YScCu (P4/nmm)

The starting structure is a calculated one from the Alexandria database (agm001019091).

The geometry is from r2SCAN (our DFT code, 500 eV cutoff) under symmetry constraints. Single-point runs followed with the hybrid HSE06 (our DFT code). Values from PBEsol (our DFT code) and the machine-learned potential PET-OMAD-S follow a separate relaxation.

Computing times, on virtual CPUs of a shared AMD EPYC server
Method | k-points | One run
r2SCAN (our DFT code) | 9×9×6 | 45 s on 1 CPU
r2SCAN (VASP) | 9×9×6 | not given
PBEsol (our DFT code) | 9×9×6 | 30 s on 1 CPU
r2SCAN+SOC (our DFT code) | 9×9×6 | 3.6 min on 1 CPU
HSE06 (our DFT code) | 9×9×6 | 1.8 min on 8 CPUs
PET-OMAD-S | n/a | under 1 s on 1 CPU
One run is the wall time to compute the 6-atom cell from scratch, at fixed geometry with those k-points, plus any analysis of its bands, orbitals and charges, which differs between methods.

HSE06 tends to make a metal's bands too wide and its moments too large, so a GGA is often nearer to measurement. The density of states is a broadened average over interpolated bands, and can be 20% or more from the value at the Fermi level itself.

Property | Method and value
Formation energy (eV/atom) | r2SCAN gives −0.178, PBEsol gives −0.149, PET-OMAD-S gives −0.167
Volume per atom (Å³) | r2SCAN gives 22.67, PBEsol gives 21.82, PET-OMAD-S gives 21.87
Bulk modulus (GPa) | PBEsol gives 67, PET-OMAD-S gives 65
Density of states at E_F (states/eV per atom) | r2SCAN gives 1.17, HSE06 gives 0.89, PBEsol gives 1.23
Shear modulus (GPa) | PBEsol gives 21, PET-OMAD-S gives 25
Debye temperature from elasticity (K) | PBEsol gives 247, PET-OMAD-S gives 267
Highest phonon at Γ (cm⁻¹) | PBEsol gives 257, PET-OMAD-S gives 257

It has no band gap in r2SCAN, and the states at the Fermi level are mainly Y d and Sc d. It has none in HSE06 either.

At 0 K, PBEsol finds no imaginary vibration at the zone centre.

The crystal is tetragonal (P4/nmm). Its primitive cell in POSCAR format:
YScCu
1.0
4.4938 0 0
0 4.4938 0
0 0 6.7364
Sc Cu Y
2 2 2
Direct
0 0 0
0.5 0.5 0
0.5 0 0.7822
0 0.5 0.2178
0.5 0 0.3791
0 0.5 0.6209